Computed properties of AgO4F (I-42m)

This crystal was derived from AgO4Cl (I-42m) by replacing Cl by F.

Method
Structure relaxed by PBE+D3(BJ) in the program VASP. Relaxed separately: the machine-learned potential SevenNet-0+D3(BJ).

Computing times, on virtual CPUs of a shared server
Method | k-points | One run
PBE+D3(BJ) (VASP) | 7×7×7 | not given
SCAN (GPAW) | 7×7×7 | 2.1 min on 2 CPUs
SevenNet-0+D3(BJ) | n/a | under 1 s on 1 CPU
One run is the wall time to compute the 6-atom cell from scratch, at fixed geometry with those k-points, plus any analysis of its bands, orbitals and charges, which differs between methods.

A machine-learned potential finds that this structure, once disturbed, distorts and gains at least 1199 meV per atom.

Structure
Tetragonal, I-42m (No. 121), with a = 4.996 Å, c = 6.465 Å
O 8i (0.249, 0.249, 0.389)
F 2a (0, 0, 0)
Ag 2b (0, 0, 1/2)

Ag has 4 O at 1.90 Å.

Properties
Property | Method and value
Formation energy (eV/atom) | PBE+D3(BJ) gives 1.301, SevenNet-0+D3(BJ) gives 0.913
Volume per atom (Å³) | PBE+D3(BJ) gives 13.45, SevenNet-0+D3(BJ) gives 10.36
Highest TO phonon at Γ (cm⁻¹) | PBE+D3(BJ) gives 497, SevenNet-0+D3(BJ) gives 645

It has no band gap in PBE+D3(BJ).

Stability
At 0 K, PBE+D3(BJ) finds it unstable, with imaginary vibration at the zone centre (down to 279i cm⁻¹). In PBE+D3(BJ) it is unstable against its elements.